Computed properties of W2CO (P3m1)

This crystal was modelled from Mo2CN (P3m1; itself made from WN by substitution) by replacing Mo by W, then replacing N by O.

Our DFT code relaxed the cell in PBEsol, with our DFT code's soft PAW datasets, plane waves to 420 eV, Gaussian smearing of 0.1 eV. A copy was also relaxed with the machine-learned potential PET-MAD-S 1.6 and LDA (VASP).

Computing times, on virtual CPUs of a shared Intel Xeon (Granite Rapids) server
Method | k-points | One run
PBEsol (our DFT code) | 14×14×6 | 40 s on 1 CPU
LDA (VASP) | 14×14×6 | not given
r2SCAN (our DFT code) | 14×14×6 | 25 s on 1 CPU
PET-MAD-S 1.6 | n/a | under 1 s on 1 CPU
One run is the wall time to compute the 4-atom cell from scratch, at fixed geometry with those k-points, plus any analysis of its bands, orbitals and charges, which differs between methods.

The density of states is a broadened average over interpolated bands, and can be 20% or more from the value at the Fermi level itself. The formation energy's elemental references include diamond-cubic C. The Fermi velocity is from interpolated bands, which at times puts it 10 to 20% too low.

{"space_group": "P3m1 (No. 156)", "abc_angstrom": [2.937, 2.937, 6.42], "angles": [90, 90, 120], "sites": [["C", "1b", 0.3333, 0.6667, 0.0278], ["O", "1c", 0.6667, 0.3333, 0.529], ["W", "1b", 0.3333, 0.6667, 0.3331], ["W", "1c", 0.6667, 0.3333, 0.8601]]}

At 0 K, PBEsol finds no imaginary vibration at the zone centre.

Formation energy (eV/atom): PBEsol gives −0.219, LDA gives −0.341
Volume per atom (Å³): PBEsol gives 11.99, PET-MAD-S 1.6 gives 12.02, LDA gives 11.84
Bulk modulus (GPa): PET-MAD-S 1.6 gives 290
Density of states at E_F (states/eV per atom): PBEsol gives 0.36, LDA gives 0.36
Highest phonon at Γ (cm⁻¹): PBEsol gives 810, PET-MAD-S 1.6 gives 841
Mean Fermi velocity (10⁵ m/s): PBEsol gives 3.0, LDA gives 3.2

It has no band gap in PBEsol, and the states at the Fermi level are mainly W d.